Relaxed structures: SnGe3Si2N8

One point defect at a time was put into SnGe3Si2N8: Sn-on-Si antisite; Li interstitial. The perfect cell has 28 atoms. Its lattice was held, and the atoms relaxed.

SnGe3Si2N8 (Imm2), relaxed in r2SCAN (VASP):
{"group": "Imm2", "cell": {"a": 5.785, "b": 5.83, "c": 8.22}, "sites": [["Ge", "2a", 0, 0, 0.5029], ["Ge", "4d", 0, 0.2487, 0.1243], ["N", "4c", 0.2245, 0, 0.1027], ["N", "4c", 0.2353, 0.5, 0.141], ["N", "4d", 0, 0.2131, 0.8849], ["N", "4d", 0, 0.2753, 0.3699], ["Si", "4c", 0.2467, 0, 0.8763], ["Sn", "2b", 0, 0.5, 0.7489]]}

SnGe3Si2N8 (Imm2), relaxed in PBE (CP2K):
{"group": "Imm2", "cell": {"a": 5.855, "b": 5.9, "c": 8.322}, "sites": [["Ge", "2a", 0, 0, 0.5036], ["Ge", "4d", 0, 0.2485, 0.1242], ["N", "4c", 0.2245, 0, 0.1017], ["N", "4c", 0.2349, 0.5, 0.1425], ["N", "4d", 0, 0.2122, 0.8844], ["N", "4d", 0, 0.2773, 0.3702], ["Si", "4c", 0.2469, 0, 0.8761], ["Sn", "2b", 0, 0.5, 0.7481]]}

A neutral Sn-on-Si antisite in SnGe3Si2N8 (Imm2), 28-atom cell, relaxed in r2SCAN (VASP):
28
Lattice="0 5.785 0 5.8295 0 0 0 0 -8.2202" pbc="T T T"
N 1.324 0.127 -7.325
N 4.506 0.127 -7.325
Si 0 1.426 -7.215
Sn 0 4.324 -7.193
N 1.401 2.766 -7.116
N 4.429 2.766 -7.116
Sn 2.915 0.023 -6.135
N 0 1.506 -5.252
Ge 1.481 2.854 -5.088
Ge 4.349 2.854 -5.088
N 0 4.198 -5.068
N 2.915 4.186 -4.96
N 2.915 1.577 -4.915
Ge 0 5.784 -4.074
N 1.693 2.883 -3.155
N 4.137 2.883 -3.155
Si 2.915 1.463 -3.085
Si 2.915 4.319 -3.086
N 1.623 0.018 -3.047
N 4.206 0.018 -3.047
Sn 0 2.899 -2.105
N 2.915 1.372 -1.201
N 2.915 4.419 -1.15
Ge 1.462 0.042 -1.063
Ge 4.368 0.042 -1.063
N 0 4.565 -1.046
N 0 1.342 -0.862
Ge 2.915 2.852 -0.038

A neutral Sn-on-Si antisite in SnGe3Si2N8 (Imm2), 28-atom cell, relaxed in PBEsol (VASP):
28
Lattice="0 5.7869 0 5.8309 0 0 0 0 -8.2265" pbc="T T T"
N 1.325 0.129 -7.331
N 4.506 0.129 -7.331
Si 0 1.431 -7.217
Sn 0 4.326 -7.198
N 1.402 2.765 -7.121
N 4.429 2.765 -7.121
Sn 2.915 0.02 -6.139
N 0 1.504 -5.259
Ge 1.48 2.854 -5.093
Ge 4.351 2.854 -5.093
N 0 4.198 -5.07
N 2.915 4.187 -4.963
N 2.915 1.576 -4.919
Ge 0 5.786 -4.077
N 1.694 2.883 -3.156
N 4.137 2.883 -3.156
N 1.625 0.018 -3.052
N 4.206 0.018 -3.052
Si 2.915 1.46 -3.087
Si 2.915 4.324 -3.086
Sn 0 2.9 -2.107
N 2.915 1.374 -1.203
N 2.915 4.419 -1.152
Ge 1.463 0.043 -1.063
Ge 4.368 0.043 -1.063
N 0 4.569 -1.048
N 0 1.343 -0.861
Ge 2.915 2.853 -0.039

A neutral Sn-on-Si antisite in SnGe3Si2N8 (Imm2), 28-atom cell, relaxed in PBE (CP2K):
28
Lattice="0 5.8555 0 5.9001 0 0 0 0 -8.3218" pbc="T T T"
N 1.336 0.134 -7.412
N 4.564 0.134 -7.412
Si 0 1.446 -7.303
Sn 0 4.38 -7.284
N 1.408 2.793 -7.203
N 4.492 2.793 -7.203
Sn 2.95 0.027 -6.209
N 0 1.525 -5.329
Ge 1.5 2.887 -5.148
Ge 4.4 2.887 -5.148
N 0 4.243 -5.131
N 2.95 1.595 -4.967
N 2.95 4.239 -5.015
Ge 0 5.853 -4.127
N 1.719 2.916 -3.19
N 4.181 2.916 -3.19
N 1.655 0.018 -3.086
N 4.245 0.018 -3.086
Si 2.95 1.48 -3.123
Si 2.95 4.372 -3.123
Sn 0 2.937 -2.127
N 2.95 1.388 -1.228
N 2.95 4.475 -1.177
Ge 1.479 0.045 -1.078
Ge 4.421 0.045 -1.078
N 0 4.624 -1.059
N 0 1.36 -0.866
Ge 2.95 2.885 -0.043

A neutral Li interstitial in SnGe3Si2N8 (Imm2), 28-atom cell, relaxed in r2SCAN (VASP):
29
Lattice="0 5.785 0 5.8295 0 0 0 0 -8.2202" pbc="T T T"
Li 4.187 4.298 -8.167
N 4.65 0.046 -7.279
N 1.308 0.056 -7.291
Si 0.007 1.487 -7.19
N 1.25 2.922 -7.128
N 4.604 2.892 -7.119
Si 0.171 4.431 -7.109
Sn 2.976 0.058 -6.154
N 0.036 1.554 -5.26
N 0.055 4.306 -5.258
Ge 4.4 2.928 -5.154
Ge 1.491 2.916 -5.124
N 2.943 1.635 -4.968
N 2.952 4.226 -4.978
Ge 0.049 0.039 -4.144
N 1.7 2.914 -3.196
N 4.181 2.919 -3.182
N 1.637 0.016 -3.066
N 4.257 0.035 -3.086
Si 2.918 1.485 -3.145
Si 2.938 4.329 -3.103
Sn 0.036 2.975 -2.091
N 2.925 1.336 -1.256
Ge 4.493 0.214 -1.183
N 2.871 4.375 -1.199
Ge 1.504 5.767 -1.055
N 0.087 1.385 -0.868
N 5.826 4.542 -0.848
Ge 2.759 2.73 -0.028

A neutral Li interstitial in SnGe3Si2N8 (Imm2), 28-atom cell, relaxed in PBEsol (VASP):
29
Lattice="0 5.7869 0 5.8309 0 0 0 0 -8.2265" pbc="T T T"
Li 4.187 4.31 -8.181
N 4.655 0.044 -7.285
N 1.308 0.062 -7.294
Si 0.008 1.487 -7.196
N 1.254 2.922 -7.136
N 4.583 2.887 -7.139
Si 0.168 4.434 -7.118
Sn 2.979 0.054 -6.16
N 0.032 1.555 -5.27
N 0.051 4.306 -5.266
Ge 4.398 2.928 -5.159
Ge 1.488 2.916 -5.127
N 2.942 1.633 -4.972
N 2.951 4.227 -4.979
Ge 0.05 0.039 -4.144
N 1.702 2.913 -3.196
N 4.179 2.917 -3.183
N 1.642 0.015 -3.067
N 4.253 0.034 -3.089
Si 2.919 1.482 -3.145
Si 2.94 4.333 -3.101
Sn 0.036 2.979 -2.095
Ge 4.501 0.221 -1.188
N 2.93 1.34 -1.248
N 2.871 4.368 -1.195
Ge 1.511 5.769 -1.051
N 0.095 1.389 -0.868
N 5.83 4.544 -0.845
Ge 2.766 2.734 -0.021

A neutral Li interstitial in SnGe3Si2N8 (Imm2), 28-atom cell, relaxed in PBE (CP2K):
29
Lattice="0 5.8555 0 5.9001 0 0 0 0 -8.3218" pbc="T T T"
Li 4.239 4.348 -8.279
N 4.709 0.04 -7.363
N 1.32 0.058 -7.374
Si 0.004 1.504 -7.278
N 4.664 2.928 -7.212
N 1.252 2.955 -7.216
Si 0.171 4.484 -7.197
Sn 3.014 0.056 -6.218
N 0.034 1.575 -5.339
N 0.056 4.357 -5.335
Ge 1.508 2.95 -5.184
Ge 4.451 2.966 -5.218
N 2.978 1.655 -5.021
N 2.988 4.277 -5.028
Ge 0.051 0.04 -4.203
Si 2.953 1.503 -3.182
N 1.726 2.95 -3.229
N 4.226 2.956 -3.216
N 1.67 0.017 -3.107
N 4.296 0.038 -3.13
Si 2.976 4.385 -3.139
Sn 0.038 3.008 -2.108
N 2.959 1.354 -1.283
Ge 4.546 0.217 -1.204
N 2.916 4.439 -1.226
Ge 1.525 5.838 -1.066
N 0.087 1.399 -0.868
N 0.003 4.593 -0.848
Ge 2.785 2.767 -0.036
